Relaxed structures: ScFeRh

In ScFeRh, a fraction x of the Fe atoms was replaced by Co. Every composition used one cell of 12 atoms with 4 of these sites, and the atoms and the lattice relaxed.

Sc2FeCoRh2 (C2/m), spin-polarized, relaxed in PBE (VASP):
{"group": "C2/m", "cell": {"a": 8.488, "b": 5.33, "c": 4.803, "beta": 122.39}, "sites": [["Co", "2b", 0, 0.5, 0], ["Fe", "2d", 0, 0.5, 0.5], ["Rh", "4f", 0.25, 0.25, 0.5], ["Sc", "4i", 0.1315, 0, 0.8793]]}

ScCoRh (Imma), spin-polarized, relaxed in PBE (VASP) (doubtful):
{"group": "Imma", "cell": {"a": 4.817, "b": 5.246, "c": 7.125}, "sites": [["Co", "4c", 0.25, 0.25, 0.25], ["Rh", "4b", 0, 0, 0.5], ["Sc", "4e", 0, 0.25, 0.8814]]}
